Crystal record: RbAuICl (R3m)

This crystal was built from KAuCl2 (R-3m) by replacing 50% of the Cl by I in an ordered pattern, then replacing K by Rb.

How was it computed?
The geometry is from PBEsol (our DFT code, 420 eV cutoff) under symmetry constraints. Single-point runs followed with G0W0@HSE06 (VASP). Values from the machine-learned potential SevenNet-0 follow a separate relaxation.

Computing times, on virtual CPUs of a shared AMD EPYC server
Method | k-points | One run
PBEsol (our DFT code) | 7×7×7 | 42 s on 1 CPU
r2SCAN (our DFT code) | 7×7×7 | 49 s on 1 CPU
HSE06 (VASP) | 4×4×4 | not given
DD-RSH-CAM (VASP) | 4×4×4 | not given
G0W0@HSE06 (VASP) | 3×3×3 | not given
evGW@r2SCAN (VASP) | 3×3×3 | not given
G0W0+BSE (VASP) | 5×5×5 | not given
SevenNet-0 | n/a | under 1 s on 1 CPU
One run is the wall time to compute the 4-atom cell from scratch, at fixed geometry with those k-points, plus any analysis of its bands, orbitals and charges, which differs between methods. One run of DD-RSH-CAM (VASP) leaves out the run for its permittivity. The time of a method with +BSE in its name includes its semilocal bands and screening, but not the run whose gap it borrows.

The G0W0@HSE06 gap is rough, as its basis and k-mesh aren't fully converged. Spin-orbit coupling is left out of the properties listed below, though the crystal holds I. The formation energy's elemental references include the I2 molecule.

What does the calculation predict?
Property | Method and value
Band gap (eV) | PBEsol gives 3.11, G0W0@HSE06 gives 6.20
Formation energy (eV/atom) | PBEsol gives −0.955, SevenNet-0 gives −1.073
Volume per atom (Å³) | PBEsol gives 49.20, SevenNet-0 gives 51.88
Mean static permittivity | PBEsol gives 4.0

In PBEsol the gap is indirect; the valence edge is mainly I p and Au d. evGW@r2SCAN tends to overestimate gaps. The self-consistent evGW@r2SCAN in the program VASP gives a band gap of 6.75 eV. Excitons were added by the Bethe-Salpeter equation (G0W0+BSE, in VASP), on r2SCAN bands moved rigidly to the gap of G0W0@HSE06. In tests, such excitons' binding energies lay 10 to 90% above those of published calculations. The ions are held still. In a polar crystal their screening weakens the real binding, at times severalfold if it is well under 1 eV. The equation's k-mesh and limited bands can put its refractive index 5% off, or 10% near the absorption edge. Too narrow a borrowed gap puts the excitons too low by as much, and an index too high. In G0W0+BSE, the lowest direct exciton's binding energy is 2.29 eV, the lowest bright exciton's energy is 5.63 eV and the mean refractive index at 589 nm is 1.65. The binding energy counts from the smallest direct gap, and that exciton is dark or weak.

What is known of its stability?
At 0 K, PBEsol finds almost no stiffness against one strain, though optPBE-vdW in the program VASP finds no imaginary vibration at the zone centre.

Where are the atoms?
data_RbAuICl
_symmetry_space_group_name_H-M 'R3m'
_symmetry_Int_Tables_number 160
_cell_length_a 5.518
_cell_length_b 5.518
_cell_length_c 22.388
_cell_angle_alpha 90
_cell_angle_beta 90
_cell_angle_gamma 120
loop_
_atom_site_label
_atom_site_fract_x
_atom_site_fract_y
_atom_site_fract_z
I1 0 0 0.3972
Cl1 0 0 0.6112
Rb1 0 0 0.9821
Au1 0 0 0.5095